Relaxed structures: Co2AlPb2

One point defect at a time was put into Co2AlPb2: Al vacancy; Co vacancy; Al interstitial. The perfect cell has 30 atoms. Its lattice was held, and the atoms relaxed.

Co2AlPb2 (P-3m1), relaxed in LDA (VASP):
{"group": "P-3m1", "cell": {"a": 3.993, "c": 6.611}, "sites": [["Al", "1a", 0, 0, 0], ["Co", "2d", "1/3", "2/3", 0.9032], ["Pb", "2d", "1/3", "2/3", 0.312]]}

A neutral Al vacancy in Co2AlPb2 (P-3m1), 30-atom cell, spin-polarized, relaxed in LDA (VASP):
{"group": "P-31m", "cell": {"a": 6.916, "c": 13.222}, "sites": [["Al", "1b", 0, 0, 0.5], ["Al", "2c", "1/3", "2/3", 0], ["Al", "2d", "1/3", "2/3", 0.5], ["Co", "6k", 0, 0.3238, 0.9589], ["Co", "6k", 0, 0.3329, 0.4517], ["Pb", "6k", 0, 0.3241, 0.157], ["Pb", "6k", 0, 0.3359, 0.6558]]}

A neutral Co vacancy in Co2AlPb2 (P-3m1), 30-atom cell, relaxed in LDA (VASP):
{"group": "P31m", "cell": {"a": 6.916, "c": 13.222}, "sites": [["Al", "3c", 0, 0.3208, 0.9976], ["Al", "3c", 0, 0.3367, 0.5011], ["Co", "1a", 0, 0, 0.5448], ["Co", "2b", "1/3", "2/3", 0.0423], ["Co", "2b", "1/3", "2/3", 0.553], ["Co", "3c", 0, 0.6572, 0.949], ["Co", "3c", 0, 0.6702, 0.4541], ["Pb", "1a", 0, 0, 0.3392], ["Pb", "1a", 0, 0, 0.8547], ["Pb", "2b", "1/3", "2/3", 0.3492], ["Pb", "2b", "1/3", "2/3", 0.8394], ["Pb", "3c", 0, 0.6501, 0.1554], ["Pb", "3c", 0, 0.6728, 0.658]]}

A neutral Al interstitial in Co2AlPb2 (P-3m1), 30-atom cell, relaxed in LDA (VASP):
31
Lattice="5.9897 3.4582 0 5.9897 -3.4582 0 0 0 -13.2223" pbc="T T T"
Co 4.525 -2.01 -12.739
Co 6.511 1.466 -12.739
Co 2.562 1.479 -12.453
Al 4.736 2.734 -11.821
Pb 2.455 -1.031 -11.285
Pb 6.324 -0.817 -11.285
Pb 3.157 1.823 -9.905
Pb 0.903 0.521 -8.656
Pb 5.759 0.765 -8.627
Pb 9.532 1.146 -8.627
Co 3.63 2.096 -7.385
Co 5.495 -1.417 -7.105
Co 7.51 2.009 -7.105
Al 7.623 -0.32 -6.667
Al 3.534 -0.154 -6.667
Al 5.532 3.194 -6.34
Co 1.57 0.906 -5.945
Co 5.589 0.875 -5.939
Co 9.542 0.945 -5.939
Pb 3.611 2.085 -4.632
Pb 5.745 -1.274 -4.523
Pb 7.759 2.154 -4.523
Pb 4.353 -2.061 -2.119
Pb 6.381 1.342 -2.119
Pb 2.406 1.389 -2.003
Co 4.493 2.594 -0.876
Co 2.507 -0.884 -0.716
Co 6.478 -0.845 -0.716
Al 0.549 0.317 -0.111
Al 8.511 0.233 -0.046
Al 4.458 0.338 -0.046
